PbBe4SSe4 (I-4m2)

PbBe4SSe4 was derived from CdHg4SSe4 (I-4m2; itself made from CdHg4Se5 by substitution) by replacing Hg by Mg, then replacing Mg by Be, then replacing Cd by Pb.

How was it computed?
The geometry is from HSE06 (420 eV cutoff) under symmetry constraints. Single-point runs followed with r2SCAN+SOC. Values from r2SCAN follow a separate relaxation.

Computing times, on virtual CPUs of a shared Intel Xeon server
Method | k-points | One run
HSE06 | 4×4×4 | 7.4 min on 2 CPUs
r2SCAN | 7×7×7 | 2.6 min on 2 CPUs
r2SCAN+SOC | 7×7×7 | 7 min on 2 CPUs
DD-r2SCANH | 4×4×4 | 4.3 min on 2 CPUs
One run is the wall time to compute the 10-atom cell from scratch, at fixed geometry with those k-points, plus any analysis of its bands, orbitals and charges, which differs between methods. One run of DD-r2SCANH leaves out the run for its permittivity. Semilocal runs correct the energies, forces and stresses of HSE06 for a coarse k-mesh, and a single run's time leaves them out.

A machine-learned potential finds that this structure, once disturbed, distorts and gains at least 39 meV per atom. The formation energy's elemental references include the S8 molecule. The HSE06 k-mesh is coarse, which can put its gap about 0.05 eV off.

Where are the atoms?
data_PbBe4SSe4
_symmetry_space_group_name_H-M 'I-4m2'
_symmetry_Int_Tables_number 119
_cell_length_a 3.701
_cell_length_b 3.701
_cell_length_c 28.677
_cell_angle_alpha 90
_cell_angle_beta 90
_cell_angle_gamma 90
loop_
_atom_site_label
_atom_site_fract_x
_atom_site_fract_y
_atom_site_fract_z
S1 0 0.5 0.25
Se1 0.5 0 0.166
Se2 0 0.5 0.0784
Pb1 0 0 0.5
Be1 0 0 0.1217
Be2 0 0 0.2896

What does the calculation predict?
Property | HSE06 | r2SCAN | r2SCAN+SOC
Band gap (eV) | 1.01 | 0.74 | 0.35
Formation energy (eV/atom) | −0.757 | −0.785 | n/a
Volume per atom (Å³) | 19.64 | 19.77 | n/a
Harmonic-mean hole mass (m_e) | n/a | 0.47 | n/a

In HSE06 the gap is indirect. The hybrid DD-r2SCANH in a DFT program disagrees on the band gap, giving 1.32 eV.

What is known of its stability?
At 0 K, HSE06 finds no imaginary vibration at the zone centre, though PBEsol in a DFT program finds it unstable against strain.